Relaxed structures from a DFT study of Re on Zn's site in ZnO (P63mc)

They can include metastable forms and reference structures, such as a clean host or a free molecule. Learned potentials proposed many of the starting structures, and made any amorphous part.

A periodic cell (O36ReZn35, charge -1, net moment 2 μB), relaxed in HSE06:
72
Lattice="9.7064 0 0 4.8532 8.406 0 0 0 10.4233" pbc="T T T"
Zn 3.242 1.914 0.02
Zn 6.333 1.954 0.028
Zn 4.839 4.663 0.011
Zn 6.452 7.406 0.029
Zn 9.724 7.465 0.008
Re 9.518 1.442 0.072
Zn 13.024 7.449 0.087
O 9.772 1.89 1.944
O 6.503 1.849 1.979
O 3.246 1.857 1.984
O 4.867 4.641 1.985
O 8.095 4.66 1.976
O 11.348 4.661 1.971
O 6.492 7.443 2.001
O 9.711 7.462 1.984
O 12.936 7.391 2.066
Zn 4.866 0.914 2.611
Zn 8.086 0.858 2.606
Zn 3.242 3.73 2.623
Zn 6.489 3.728 2.613
Zn 9.724 3.788 2.591
Zn 4.882 6.497 2.637
Zn 8.111 6.515 2.627
Zn 11.295 6.502 2.639
Zn 1.691 0.873 2.655
O 1.632 0.917 4.602
O 4.848 0.916 4.582
O 8.104 0.928 4.572
O 3.234 3.729 4.597
O 6.484 3.739 4.581
O 9.716 3.732 4.56
O 4.876 6.525 4.607
O 8.101 6.526 4.603
O 11.312 6.52 4.611
Zn 3.251 1.869 5.223
Zn 6.463 1.87 5.161
Zn 9.725 1.878 5.182
Zn 4.86 4.653 5.215
Zn 8.105 4.658 5.226
Zn 11.324 4.657 5.241
Zn 12.946 7.443 5.178
Zn 6.489 7.451 5.238
Zn 9.71 7.463 5.243
O 6.428 1.889 7.138
O 3.232 1.873 7.204
O 9.719 1.877 7.164
O 4.85 4.667 7.183
O 8.1 4.66 7.201
O 11.318 4.675 7.214
O 6.483 7.478 7.221
O 9.715 7.468 7.22
O 12.943 7.471 7.163
Zn 8.057 0.951 7.599
Zn 1.62 0.944 7.761
Zn 4.847 0.931 7.813
Zn 3.235 3.748 7.819
Zn 6.468 3.744 7.808
Zn 4.849 6.533 7.798
Zn 8.099 6.523 7.837
Zn 11.34 6.541 7.845
Zn 9.711 3.728 7.87
O 7.944 1.101 9.61
O 4.812 0.936 9.797
O 1.578 0.961 9.83
O 3.225 3.745 9.795
O 9.716 3.71 9.829
O 6.458 3.769 9.783
O 4.864 6.49 9.762
O 8.094 6.545 9.813
O 11.384 6.586 9.827
Zn 8.107 4.652 10.417
Zn 11.31 4.684 10.415

A periodic cell (O36ReZn35, charge +5), relaxed in HSE06:
72
Lattice="9.7064 0 0 4.8532 8.406 0 0 0 10.4233" pbc="T T T"
Zn 9.705 7.476 0.007
Zn 3.407 1.964 0.056
Zn 6.295 1.961 0.053
Zn 7.923 4.782 0.057
Zn 11.486 4.779 0.056
Zn 6.48 7.281 0.056
Zn 12.929 7.282 0.052
O 9.673 1.859 1.498
O 4.848 4.672 1.922
O 3.237 1.885 1.972
O 6.459 1.885 1.97
O 8.067 4.671 1.971
O 11.335 4.67 1.972
O 6.457 7.46 1.97
O 9.701 7.474 1.966
O 12.946 7.46 1.968
Zn 4.851 0.915 2.629
Zn 3.265 3.758 2.635
Zn 6.429 3.758 2.634
Zn 4.847 6.499 2.633
Zn 8.102 6.55 2.63
Zn 11.302 6.552 2.629
Zn 1.873 0.785 2.687
Zn 7.845 0.798 2.671
Zn 9.701 4.036 2.686
O 1.625 0.931 4.604
O 4.851 0.932 4.575
O 8.079 0.933 4.594
O 3.239 3.744 4.579
O 6.463 3.744 4.578
O 9.703 3.751 4.605
O 4.851 6.535 4.577
O 8.093 6.546 4.577
O 11.317 6.546 4.575
Zn 9.705 1.872 4.775
Zn 3.289 1.909 5.204
Zn 6.418 1.907 5.2
Zn 4.851 4.674 5.218
Zn 8.028 4.705 5.205
Zn 11.381 4.705 5.203
Zn 6.465 7.409 5.205
Zn 12.944 7.415 5.2
Zn 9.706 7.478 5.215
O 3.223 1.881 7.187
O 6.469 1.881 7.185
O 4.847 4.67 7.189
O 8.075 4.661 7.19
O 11.325 4.659 7.186
O 6.453 7.471 7.19
O 9.701 7.473 7.183
O 12.949 7.47 7.185
Zn 1.662 0.905 7.545
Zn 9.701 3.795 7.545
Zn 8.028 0.903 7.553
Zn 4.846 0.918 7.773
Zn 3.247 3.747 7.786
Zn 6.446 3.747 7.785
Zn 4.846 6.516 7.785
Zn 8.099 6.548 7.776
Zn 11.303 6.545 7.773
O 9.699 1.867 8.05
O 4.849 0.924 9.764
O 3.22 3.733 9.772
O 6.487 3.732 9.771
O 8.099 6.55 9.764
O 11.309 6.547 9.764
O 4.853 6.562 9.771
O 8.181 0.997 9.935
O 1.503 1.016 9.957
O 9.713 3.602 9.955
Re 9.697 1.87 10.169
Zn 4.853 4.676 10.386

A periodic cell (O36ReZn35, charge +5), relaxed in DD-RSH-CAM:
72
Lattice="9.7064 0 0 4.8532 8.406 0 0 0 10.4233" pbc="T T T"
Zn 9.704 7.476 0.004
Zn 3.407 1.964 0.056
Zn 6.296 1.962 0.052
Zn 7.921 4.779 0.056
Zn 11.488 4.779 0.056
Zn 6.477 7.281 0.055
Zn 12.931 7.282 0.052
O 9.678 1.86 1.46
O 4.849 4.672 1.925
O 3.24 1.882 1.97
O 6.457 1.883 1.967
O 8.069 4.675 1.969
O 11.334 4.673 1.97
O 6.461 7.46 1.969
O 9.702 7.474 1.968
O 12.943 7.46 1.967
Zn 4.851 0.916 2.629
Zn 3.265 3.758 2.635
Zn 6.431 3.757 2.634
Zn 4.848 6.501 2.634
Zn 8.102 6.55 2.631
Zn 11.303 6.552 2.629
Zn 1.885 0.778 2.691
Zn 7.829 0.789 2.677
Zn 9.701 4.05 2.691
O 1.622 0.932 4.602
O 4.851 0.933 4.576
O 8.08 0.934 4.593
O 3.238 3.743 4.58
O 6.463 3.743 4.579
O 9.703 3.748 4.603
O 4.851 6.536 4.579
O 8.091 6.545 4.577
O 11.318 6.545 4.576
Zn 9.704 1.871 4.778
Zn 3.287 1.907 5.202
Zn 6.418 1.906 5.199
Zn 4.851 4.674 5.217
Zn 8.029 4.703 5.204
Zn 11.38 4.704 5.202
Zn 6.465 7.411 5.204
Zn 12.944 7.415 5.199
Zn 9.705 7.477 5.214
O 3.222 1.88 7.186
O 6.471 1.88 7.184
O 4.848 4.671 7.191
O 8.078 4.662 7.189
O 11.324 4.66 7.186
O 6.455 7.473 7.189
O 9.702 7.474 7.185
O 12.948 7.472 7.185
Zn 1.666 0.903 7.556
Zn 8.024 0.901 7.562
Zn 9.7 3.799 7.557
Zn 4.847 0.92 7.777
Zn 3.248 3.748 7.787
Zn 6.447 3.748 7.785
Zn 4.848 6.518 7.785
Zn 8.098 6.548 7.78
Zn 11.304 6.546 7.777
O 9.699 1.867 8.058
O 4.85 0.927 9.771
O 3.219 3.732 9.777
O 6.484 3.732 9.776
O 8.095 6.547 9.772
O 11.312 6.547 9.771
O 4.852 6.56 9.776
O 1.496 1.017 9.942
O 8.192 1.002 9.923
O 9.711 3.597 9.94
Re 9.696 1.868 10.155
Zn 4.851 4.674 10.387

A periodic cell (O36ReZn35, charge +4, net moment 1 μB), relaxed in DD-RSH-CAM:
72
Lattice="9.7064 0 0 4.8532 8.406 0 0 0 10.4233" pbc="T T T"
Zn 9.714 7.475 0.004
Zn 3.364 1.95 0.06
Zn 6.287 1.967 0.077
Zn 11.456 4.736 0.057
Zn 7.974 4.76 0.051
Zn 6.496 7.319 0.053
Zn 12.934 7.26 0.076
O 9.751 1.893 1.591
O 4.862 4.673 1.934
O 3.258 1.887 1.985
O 6.466 1.885 1.993
O 8.082 4.679 1.973
O 11.353 4.677 1.982
O 6.478 7.458 1.974
O 9.716 7.475 1.967
O 12.955 7.456 1.991
Zn 7.942 0.847 2.616
Zn 1.743 0.868 2.571
Zn 4.85 0.912 2.641
Zn 3.273 3.757 2.639
Zn 6.453 3.765 2.636
Zn 9.714 3.871 2.569
Zn 4.871 6.505 2.635
Zn 8.116 6.55 2.637
Zn 11.305 6.542 2.641
O 1.626 0.933 4.543
O 9.712 3.74 4.541
O 4.858 0.931 4.594
O 8.096 0.936 4.578
O 3.246 3.741 4.593
O 6.478 3.747 4.589
O 4.868 6.535 4.587
O 8.103 6.543 4.591
O 11.325 6.54 4.593
Zn 9.722 1.875 4.787
Zn 3.265 1.888 5.191
Zn 6.437 1.9 5.184
Zn 4.861 4.673 5.222
Zn 8.074 4.689 5.191
Zn 11.356 4.682 5.192
Zn 6.482 7.444 5.19
Zn 12.954 7.422 5.184
Zn 9.715 7.475 5.222
O 3.223 1.871 7.186
O 6.482 1.879 7.181
O 4.859 4.67 7.198
O 8.1 4.657 7.187
O 11.322 4.652 7.186
O 6.468 7.482 7.186
O 9.716 7.475 7.197
O 12.959 7.47 7.181
Zn 8.035 0.899 7.565
Zn 1.688 0.894 7.688
Zn 9.71 3.812 7.699
Zn 4.854 0.927 7.78
Zn 3.252 3.743 7.785
Zn 6.466 3.749 7.787
Zn 4.864 6.523 7.787
Zn 8.104 6.543 7.772
Zn 11.32 6.537 7.779
O 9.688 1.85 8.088
O 4.845 0.933 9.774
O 3.239 3.737 9.775
O 6.498 3.732 9.778
O 8.106 6.544 9.764
O 11.318 6.528 9.773
O 4.865 6.564 9.778
O 9.732 3.629 9.944
O 1.545 1.009 9.953
O 8.156 0.977 10.034
Re 9.663 1.833 10.161
Zn 4.866 4.677 10.393

A periodic cell (O36ReZn35, charge +3, net moment 2 μB), relaxed in DD-RSH-CAM:
72
Lattice="9.7064 0 0 4.8532 8.406 0 0 0 10.4233" pbc="T T T"
Zn 9.714 7.474 0.003
Zn 3.361 1.93 0.059
Zn 6.357 1.929 0.059
Zn 7.982 4.748 0.059
Zn 11.445 4.745 0.06
Zn 6.488 7.338 0.058
Zn 12.939 7.337 0.059
O 9.711 1.866 1.696
O 4.858 4.67 1.944
O 3.253 1.878 1.989
O 6.462 1.879 1.99
O 8.078 4.676 1.988
O 11.344 4.675 1.99
O 6.473 7.455 1.988
O 9.711 7.472 1.968
O 12.95 7.455 1.99
Zn 1.674 0.903 2.538
Zn 8.04 0.903 2.54
Zn 9.71 3.794 2.537
Zn 4.857 0.913 2.637
Zn 3.263 3.749 2.632
Zn 6.451 3.75 2.632
Zn 4.858 6.51 2.632
Zn 8.111 6.548 2.637
Zn 11.31 6.547 2.636
O 1.624 0.934 4.54
O 8.097 0.936 4.541
O 9.712 3.737 4.539
O 4.86 0.93 4.596
O 3.245 3.74 4.592
O 6.475 3.74 4.592
O 4.86 6.536 4.592
O 8.101 6.543 4.596
O 11.326 6.542 4.596
Zn 9.714 1.87 4.813
Zn 3.259 1.881 5.184
Zn 6.46 1.882 5.184
Zn 4.86 4.672 5.221
Zn 8.078 4.682 5.186
Zn 11.348 4.681 5.184
Zn 6.478 7.453 5.186
Zn 9.714 7.475 5.222
Zn 12.95 7.452 5.184
O 3.229 1.87 7.181
O 6.486 1.871 7.181
O 4.858 4.67 7.2
O 8.097 4.659 7.183
O 11.325 4.659 7.181
O 6.469 7.479 7.183
O 9.712 7.473 7.199
O 12.954 7.478 7.181
Zn 1.7 0.889 7.728
Zn 8.015 0.888 7.726
Zn 9.711 3.822 7.729
Zn 4.857 0.93 7.78
Zn 3.248 3.74 7.789
Zn 6.467 3.74 7.791
Zn 4.858 6.527 7.79
Zn 8.098 6.539 7.78
Zn 11.325 6.539 7.78
O 9.71 1.864 8.04
O 4.858 0.932 9.773
O 3.231 3.731 9.78
O 6.491 3.73 9.781
O 8.101 6.542 9.771
O 11.326 6.54 9.773
O 4.861 6.556 9.781
O 1.581 0.963 9.938
O 8.13 0.955 9.938
O 9.716 3.692 9.938
Re 9.705 1.876 10.118
Zn 4.861 4.672 10.4

A periodic cell (O36ReZn35, charge +2, net moment 1 μB), relaxed in DD-RSH-CAM:
72
Lattice="9.7064 0 0 4.8532 8.406 0 0 0 10.4233" pbc="T T T"
Zn 3.32 1.924 0.046
Zn 8.036 4.719 0.03
Zn 11.394 4.71 0.037
Zn 6.493 7.39 0.034
Zn 12.926 7.353 0.047
Zn 6.358 1.928 0.052
O 9.705 1.856 1.774
O 4.856 4.673 1.944
O 3.249 1.878 1.989
O 6.456 1.876 1.991
O 8.079 4.674 1.975
O 11.337 4.672 1.982
O 6.475 7.456 1.977
O 9.707 7.472 1.958
O 12.939 7.453 1.986
Zn 1.633 0.921 2.517
Zn 8.067 0.919 2.529
Zn 9.705 3.743 2.509
Zn 4.849 0.914 2.625
Zn 3.255 3.749 2.616
Zn 6.457 3.75 2.614
Zn 4.857 6.52 2.614
Zn 8.105 6.542 2.618
Zn 11.304 6.538 2.621
O 1.619 0.935 4.54
O 8.092 0.935 4.549
O 9.708 3.732 4.534
O 4.854 0.929 4.588
O 3.244 3.742 4.582
O 6.472 3.743 4.581
O 4.859 6.538 4.58
O 8.098 6.541 4.584
O 11.319 6.54 4.586
Zn 9.711 1.868 4.853
Zn 3.25 1.879 5.177
Zn 6.456 1.882 5.174
Zn 4.858 4.674 5.213
Zn 8.084 4.678 5.179
Zn 11.337 4.675 5.177
Zn 6.477 7.459 5.179
Zn 9.709 7.473 5.213
Zn 12.944 7.452 5.174
O 3.232 1.873 7.167
O 6.468 1.874 7.166
O 4.856 4.674 7.193
O 8.093 4.665 7.169
O 11.323 4.662 7.165
O 6.471 7.476 7.171
O 9.708 7.474 7.191
O 12.943 7.468 7.167
Zn 8.008 0.889 7.72
Zn 1.696 0.892 7.763
Zn 4.849 0.934 7.784
Zn 3.24 3.741 7.79
Zn 6.47 3.742 7.789
Zn 9.708 3.819 7.778
Zn 4.856 6.537 7.789
Zn 8.093 6.537 7.781
Zn 11.319 6.532 7.782
O 9.696 1.852 7.938
O 4.847 0.938 9.774
O 3.24 3.743 9.778
O 6.488 3.738 9.778
O 8.096 6.539 9.768
O 11.319 6.53 9.771
O 4.859 6.568 9.779
O 8.051 0.928 9.89
O 1.632 0.962 9.879
O 9.723 3.724 9.864
Re 9.662 1.821 10.071
Zn 4.864 4.685 10.396
Zn 9.708 7.476 10.412

A periodic cell (O36ReZn35, charge +1), relaxed in DD-RSH-CAM:
72
Lattice="9.7064 0 0 4.8532 8.406 0 0 0 10.4233" pbc="T T T"
Zn 3.292 1.895 0.04
Zn 6.415 1.894 0.04
Zn 8.053 4.712 0.029
Zn 11.367 4.708 0.028
Zn 6.488 7.421 0.034
Zn 12.929 7.418 0.035
O 9.704 1.844 1.788
O 3.235 1.859 1.996
O 6.47 1.859 1.996
O 4.852 4.661 1.95
O 8.094 4.654 1.985
O 11.317 4.653 1.986
O 6.47 7.46 1.99
O 9.705 7.463 1.962
O 12.941 7.46 1.991
Zn 1.593 0.935 2.573
Zn 4.852 0.911 2.619
Zn 8.11 0.935 2.577
Zn 3.244 3.732 2.607
Zn 6.458 3.733 2.607
Zn 9.704 3.685 2.575
Zn 4.852 6.515 2.612
Zn 8.098 6.531 2.609
Zn 11.311 6.531 2.609
O 1.593 0.948 4.578
O 4.857 0.926 4.588
O 8.118 0.949 4.581
O 3.245 3.738 4.576
O 6.468 3.739 4.577
O 9.709 3.701 4.583
O 4.857 6.532 4.583
O 8.097 6.541 4.578
O 11.323 6.541 4.578
Zn 3.239 1.87 5.178
Zn 6.473 1.87 5.179
Zn 4.856 4.67 5.219
Zn 8.086 4.671 5.172
Zn 11.334 4.671 5.17
Zn 6.474 7.471 5.18
Zn 9.71 7.47 5.218
Zn 12.946 7.47 5.18
Zn 9.71 1.863 5.264
O 3.239 1.879 7.167
O 6.46 1.879 7.169
O 4.851 4.676 7.2
O 8.072 4.683 7.16
O 11.337 4.682 7.158
O 6.468 7.469 7.171
O 9.704 7.477 7.199
O 12.94 7.467 7.169
O 9.702 1.872 7.391
Zn 9.704 3.822 7.733
Zn 1.679 0.903 7.768
Zn 4.849 0.944 7.797
Zn 8.021 0.901 7.762
Zn 3.232 3.74 7.802
Zn 6.468 3.741 7.802
Zn 4.851 6.543 7.801
Zn 8.083 6.542 7.796
Zn 11.324 6.54 7.796
O 1.684 0.911 9.8
O 4.854 0.942 9.785
O 8.024 0.908 9.795
O 3.23 3.738 9.791
O 6.486 3.736 9.792
O 9.71 3.806 9.753
O 8.093 6.543 9.781
O 11.324 6.539 9.783
O 4.856 6.563 9.791
Re 9.712 1.883 10.076
Zn 4.858 4.68 10.398
Zn 9.708 7.479 10.41

A periodic cell (O36ReZn35, charge -1, net moment 4 μB), relaxed in DD-RSH-CAM:
72
Lattice="9.7064 0 0 4.8532 8.406 0 0 0 10.4233" pbc="T T T"
Zn 3.253 1.913 0.019
Zn 6.351 1.943 0.023
Zn 4.844 4.669 0.004
Zn 6.462 7.408 0.028
Zn 9.711 7.465 0.006
Re 9.568 1.479 0.08
Zn 12.983 7.406 0.065
O 3.249 1.86 1.985
O 6.5 1.853 1.979
O 9.759 1.876 1.957
O 4.865 4.654 1.981
O 8.095 4.661 1.978
O 11.345 4.663 1.972
O 6.49 7.45 2
O 12.938 7.426 2.035
O 9.712 7.463 1.983
Zn 4.867 0.916 2.612
Zn 8.07 0.873 2.643
Zn 3.245 3.734 2.618
Zn 6.484 3.734 2.611
Zn 9.723 3.785 2.594
Zn 4.873 6.51 2.631
Zn 8.108 6.518 2.622
Zn 11.307 6.511 2.627
Zn 1.696 0.878 2.659
O 1.631 0.921 4.607
O 4.853 0.92 4.585
O 8.099 0.928 4.6
O 3.239 3.73 4.593
O 6.48 3.737 4.581
O 9.715 3.729 4.564
O 4.87 6.528 4.602
O 8.099 6.527 4.598
O 11.318 6.523 4.6
Zn 3.252 1.87 5.219
Zn 6.458 1.874 5.181
Zn 9.726 1.877 5.195
Zn 4.861 4.658 5.214
Zn 8.102 4.658 5.217
Zn 11.327 4.659 5.227
Zn 12.945 7.442 5.193
Zn 6.487 7.452 5.231
Zn 9.711 7.463 5.229
O 3.234 1.873 7.201
O 6.436 1.884 7.16
O 9.715 1.87 7.178
O 4.851 4.67 7.185
O 8.095 4.662 7.193
O 11.321 4.67 7.201
O 6.481 7.478 7.214
O 9.711 7.469 7.208
O 12.939 7.468 7.177
Zn 8.059 0.945 7.629
Zn 1.625 0.942 7.759
Zn 4.845 0.928 7.812
Zn 3.235 3.747 7.816
Zn 6.47 3.746 7.808
Zn 4.851 6.534 7.8
Zn 8.097 6.524 7.829
Zn 11.329 6.534 7.83
Zn 9.709 3.732 7.851
O 7.979 1.032 9.666
O 4.823 0.936 9.798
O 1.592 0.957 9.831
O 3.232 3.745 9.794
O 9.706 3.731 9.808
O 6.458 3.759 9.787
O 4.858 6.509 9.772
O 8.089 6.54 9.807
O 11.353 6.562 9.815
Zn 8.104 4.653 10.418
Zn 11.307 4.665 10.414

A periodic cell (O36ReZn35, charge +1, net moment 2 μB), relaxed in DD-RSH-CAM:
72
Lattice="9.7064 0 0 4.8532 8.406 0 0 0 10.4233" pbc="T T T"
Zn 8.043 4.715 0.04
Zn 11.392 4.709 0.045
Zn 6.497 7.387 0.045
Zn 9.712 7.476 0.001
Zn 3.332 1.929 0.059
Zn 6.362 1.934 0.064
Zn 12.93 7.358 0.056
O 9.712 1.857 1.77
O 3.254 1.879 2
O 6.463 1.877 2.002
O 4.862 4.676 1.954
O 8.086 4.675 1.986
O 11.341 4.673 1.991
O 6.483 7.458 1.987
O 9.713 7.473 1.969
O 12.944 7.456 1.994
Zn 1.633 0.925 2.535
Zn 8.081 0.924 2.544
Zn 9.711 3.735 2.524
Zn 4.856 0.915 2.636
Zn 3.259 3.751 2.625
Zn 6.463 3.752 2.624
Zn 4.862 6.524 2.622
Zn 8.112 6.542 2.629
Zn 11.31 6.539 2.631
O 9.712 3.728 4.544
O 1.622 0.936 4.552
O 4.858 0.929 4.599
O 8.097 0.936 4.559
O 3.249 3.743 4.591
O 6.474 3.744 4.59
O 4.862 6.537 4.588
O 8.102 6.54 4.594
O 11.324 6.538 4.596
Zn 9.715 1.867 4.926
Zn 3.252 1.88 5.185
Zn 6.463 1.882 5.182
Zn 4.862 4.675 5.223
Zn 8.09 4.675 5.188
Zn 11.339 4.672 5.186
Zn 6.481 7.46 5.188
Zn 9.714 7.473 5.222
Zn 12.948 7.455 5.183
O 3.242 1.877 7.175
O 6.471 1.877 7.175
O 4.861 4.677 7.202
O 8.096 4.669 7.177
O 11.331 4.667 7.175
O 6.478 7.472 7.179
O 9.714 7.476 7.2
O 12.947 7.468 7.176
Zn 8.015 0.892 7.722
Zn 1.702 0.893 7.754
Zn 4.855 0.936 7.795
Zn 3.245 3.744 7.8
Zn 6.475 3.745 7.799
Zn 9.713 3.819 7.78
Zn 4.86 6.541 7.799
Zn 8.099 6.537 7.792
Zn 11.325 6.533 7.793
O 9.706 1.853 7.938
O 4.853 0.938 9.785
O 3.241 3.746 9.787
O 6.488 3.744 9.787
O 8.102 6.539 9.779
O 11.322 6.533 9.782
O 4.862 6.57 9.788
O 8.044 0.932 9.889
O 1.65 0.96 9.879
O 9.725 3.72 9.866
Re 9.674 1.802 10.074
Zn 4.865 4.688 10.407

A periodic cell (O36ReZn35, charge -1), relaxed in DD-RSH-CAM:
72
Lattice="9.7064 0 0 4.8532 8.406 0 0 0 10.4233" pbc="T T T"
Zn 3.292 1.884 0.048
Zn 6.419 1.884 0.043
Zn 4.853 4.666 0.003
Zn 6.487 7.409 0.048
Zn 12.932 7.413 0.044
Zn 9.707 7.468 0.013
Zn 8.045 4.708 0.051
Zn 11.371 4.705 0.053
O 9.722 1.884 1.836
O 3.244 1.871 2.007
O 6.484 1.871 2.002
O 4.86 4.673 1.978
O 8.095 4.676 2.01
O 11.335 4.678 2.011
O 6.479 7.478 2.006
O 9.716 7.476 1.986
O 12.952 7.482 2.003
Zn 1.61 0.948 2.607
Zn 4.864 0.93 2.629
Zn 8.118 0.951 2.604
Zn 3.25 3.743 2.63
Zn 6.47 3.743 2.627
Zn 9.714 3.729 2.609
Zn 4.86 6.532 2.625
Zn 8.104 6.548 2.636
Zn 11.328 6.549 2.632
O 1.604 0.949 4.596
O 4.863 0.932 4.598
O 8.121 0.95 4.6
O 3.247 3.741 4.6
O 6.473 3.741 4.598
O 9.714 3.716 4.599
O 4.86 6.533 4.595
O 8.1 6.543 4.603
O 11.329 6.544 4.601
Zn 3.245 1.873 5.198
Zn 6.48 1.874 5.199
Zn 4.861 4.673 5.233
Zn 8.094 4.67 5.205
Zn 11.334 4.673 5.204
Zn 6.474 7.473 5.2
Zn 9.716 7.476 5.229
Zn 12.955 7.474 5.2
Zn 9.717 1.874 5.283
O 3.25 1.873 7.183
O 6.462 1.874 7.185
O 4.855 4.668 7.212
O 8.084 4.671 7.191
O 11.334 4.672 7.189
O 6.473 7.457 7.185
O 9.709 7.471 7.208
O 12.944 7.457 7.186
O 9.715 1.867 7.35
Zn 1.678 0.899 7.77
Zn 4.854 0.932 7.812
Zn 8.039 0.902 7.757
Zn 3.237 3.733 7.822
Zn 6.472 3.735 7.823
Zn 9.709 3.794 7.787
Zn 4.856 6.534 7.823
Zn 8.091 6.535 7.812
Zn 11.326 6.534 7.813
O 1.674 0.897 9.801
O 4.855 0.928 9.799
O 8.03 0.895 9.78
O 3.227 3.727 9.81
O 6.48 3.73 9.81
O 9.709 3.791 9.822
O 4.855 6.543 9.81
O 8.094 6.536 9.797
O 11.322 6.537 9.8
Re 9.705 1.857 10.143
